Relaxed structures: Sr2Ir3CuGe4

In Sr2Ir3CuGe4, one Ge atom in 12 (site 1 of 3) was replaced by Al or Si. All runs used one cell of 30 atoms, in which the atoms and the lattice relaxed.

Sr2Ir3CuGe4 (C222), relaxed in r2SCAN (VASP):
{"group": "C222", "cell": {"a": 6.095, "b": 6.14, "c": 10.099}, "sites": [["Cu", "2b", 0, 0.5, 0], ["Ge", "2c", 0, 0.5, 0.5], ["Ge", "2d", 0, 0, 0.5], ["Ge", "4k", 0.25, 0.25, 0.8742], ["Ir", "2a", 0, 0, 0], ["Ir", "4k", 0.25, 0.25, 0.6256], ["Sr", "4k", 0.25, 0.25, 0.251]]}

Sr2Ir3CuGe4 (C222), relaxed in PBEsol (GPAW):
{"group": "C222", "cell": {"a": 6.05, "b": 6.089, "c": 10.091}, "sites": [["Cu", "2b", 0, 0.5, 0], ["Ge", "2c", 0, 0.5, 0.5], ["Ge", "2d", 0, 0, 0.5], ["Ge", "4k", 0.25, 0.25, 0.8734], ["Ir", "2a", 0, 0, 0], ["Ir", "4k", 0.25, 0.25, 0.6264], ["Sr", "4k", 0.25, 0.25, 0.2509]]}

Sr2Ir3CuGe4 (C222), relaxed in BEEF-vdW (VASP):
{"group": "C222", "cell": {"a": 6.171, "b": 6.211, "c": 10.216}, "sites": [["Cu", "2b", 0, 0.5, 0], ["Ge", "2c", 0, 0.5, 0.5], ["Ge", "2d", 0, 0, 0.5], ["Ge", "4k", 0.25, 0.25, 0.8738], ["Ir", "2a", 0, 0, 0], ["Ir", "4k", 0.25, 0.25, 0.6258], ["Sr", "4k", 0.25, 0.25, 0.2509]]}

Al substituting for Ge (site 1 of 3) in Sr2Ir3CuGe4 (C222), 1 in 12, relaxed in r2SCAN (VASP):
{"group": "C222", "cell": {"a": 6.077, "b": 18.242, "c": 10.211}, "sites": [["Al", "2c", 0, 0.5, 0.5], ["Cu", "2b", 0, 0.5, 0], ["Cu", "4g", 0, 0.1693, 0], ["Ge", "2d", 0, 0, 0.5], ["Ge", "4h", 0, 0.1655, 0.5], ["Ge", "4h", 0, 0.3377, 0.5], ["Ge", "4k", 0.25, 0.25, 0.1303], ["Ge", "8l", 0.2482, 0.4158, 0.8769], ["Ir", "2a", 0, 0, 0], ["Ir", "4g", 0, 0.3313, 0], ["Ir", "4k", 0.25, 0.25, 0.378], ["Ir", "8l", 0.2481, 0.0825, 0.6299], ["Sr", "4k", 0.25, 0.25, 0.7453], ["Sr", "8l", 0.2486, 0.0835, 0.2481]]}

Al substituting for Ge (site 1 of 3) in Sr2Ir3CuGe4 (C222), 1 in 12, relaxed in PBEsol (GPAW):
{"group": "C222", "cell": {"a": 6.03, "b": 18.111, "c": 10.199}, "sites": [["Al", "2c", 0, 0.5, 0.5], ["Cu", "2b", 0, 0.5, 0], ["Cu", "4g", 0, 0.1686, 0], ["Ge", "2d", 0, 0, 0.5], ["Ge", "4h", 0, 0.1659, 0.5], ["Ge", "4h", 0, 0.3369, 0.5], ["Ge", "4k", 0.25, 0.25, 0.1305], ["Ge", "8l", 0.2481, 0.416, 0.8757], ["Ir", "2a", 0, 0, 0], ["Ir", "4g", 0, 0.3314, 0], ["Ir", "4k", 0.25, 0.25, 0.3764], ["Ir", "8l", 0.2474, 0.0829, 0.6304], ["Sr", "4k", 0.25, 0.25, 0.7462], ["Sr", "8l", 0.249, 0.0834, 0.2484]]}

Al substituting for Ge (site 1 of 3) in Sr2Ir3CuGe4 (C222), 1 in 12, relaxed in BEEF-vdW (VASP):
{"group": "C222", "cell": {"a": 6.146, "b": 18.466, "c": 10.327}, "sites": [["Al", "2c", 0, 0.5, 0.5], ["Cu", "2b", 0, 0.5, 0], ["Cu", "4g", 0, 0.1693, 0], ["Ge", "2d", 0, 0, 0.5], ["Ge", "4h", 0, 0.1652, 0.5], ["Ge", "4h", 0, 0.3373, 0.5], ["Ge", "4k", 0.25, 0.25, 0.131], ["Ge", "8l", 0.2484, 0.4158, 0.8764], ["Ir", "2a", 0, 0, 0], ["Ir", "4g", 0, 0.3313, 0], ["Ir", "4k", 0.25, 0.25, 0.3778], ["Ir", "8l", 0.2489, 0.0823, 0.6298], ["Sr", "4k", 0.25, 0.25, 0.7454], ["Sr", "8l", 0.2488, 0.0834, 0.2481]]}

Si substituting for Ge (site 1 of 3) in Sr2Ir3CuGe4 (C222), 1 in 12, relaxed in r2SCAN (VASP):
{"group": "C222", "cell": {"a": 6.061, "b": 18.37, "c": 10.126}, "sites": [["Cu", "2b", 0, 0.5, 0], ["Cu", "4g", 0, 0.1698, 0], ["Ge", "2d", 0, 0, 0.5], ["Ge", "4h", 0, 0.1636, 0.5], ["Ge", "4h", 0, 0.3354, 0.5], ["Ge", "4k", 0.25, 0.25, 0.1309], ["Ge", "8l", 0.2496, 0.4155, 0.8757], ["Ir", "2a", 0, 0, 0], ["Ir", "4g", 0, 0.3315, 0], ["Ir", "4k", 0.25, 0.25, 0.3789], ["Ir", "8l", 0.242, 0.4204, 0.6258], ["Si", "2c", 0, 0.5, 0.5], ["Sr", "4k", 0.25, 0.25, 0.7447], ["Sr", "8l", 0.2475, 0.0837, 0.2494]]}

Si substituting for Ge (site 1 of 3) in Sr2Ir3CuGe4 (C222), 1 in 12, relaxed in PBEsol (GPAW):
{"group": "C222", "cell": {"a": 6.019, "b": 18.228, "c": 10.111}, "sites": [["Cu", "2b", 0, 0.5, 0], ["Cu", "4g", 0, 0.1693, 0], ["Ge", "2d", 0, 0, 0.5], ["Ge", "4h", 0, 0.1638, 0.5], ["Ge", "4h", 0, 0.3352, 0.5], ["Ge", "4k", 0.25, 0.25, 0.1315], ["Ge", "8l", 0.2495, 0.4156, 0.8748], ["Ir", "2a", 0, 0, 0], ["Ir", "4g", 0, 0.3315, 0], ["Ir", "4k", 0.25, 0.25, 0.3779], ["Ir", "8l", 0.2425, 0.4202, 0.6265], ["Si", "2c", 0, 0.5, 0.5], ["Sr", "4k", 0.25, 0.25, 0.7452], ["Sr", "8l", 0.2477, 0.0835, 0.2494]]}

Si substituting for Ge (site 1 of 3) in Sr2Ir3CuGe4 (C222), 1 in 12, relaxed in BEEF-vdW (VASP):
{"group": "C222", "cell": {"a": 6.138, "b": 18.573, "c": 10.237}, "sites": [["Cu", "2b", 0, 0.5, 0], ["Cu", "4g", 0, 0.1698, 0], ["Ge", "2d", 0, 0, 0.5], ["Ge", "4h", 0, 0.1636, 0.5], ["Ge", "4h", 0, 0.3354, 0.5], ["Ge", "4k", 0.25, 0.25, 0.1317], ["Ge", "8l", 0.2496, 0.4154, 0.8752], ["Ir", "2a", 0, 0, 0], ["Ir", "4g", 0, 0.3314, 0], ["Ir", "4k", 0.25, 0.25, 0.3789], ["Ir", "8l", 0.2409, 0.4209, 0.6256], ["Si", "2c", 0, 0.5, 0.5], ["Sr", "4k", 0.25, 0.25, 0.7447], ["Sr", "8l", 0.2475, 0.0836, 0.2495]]}
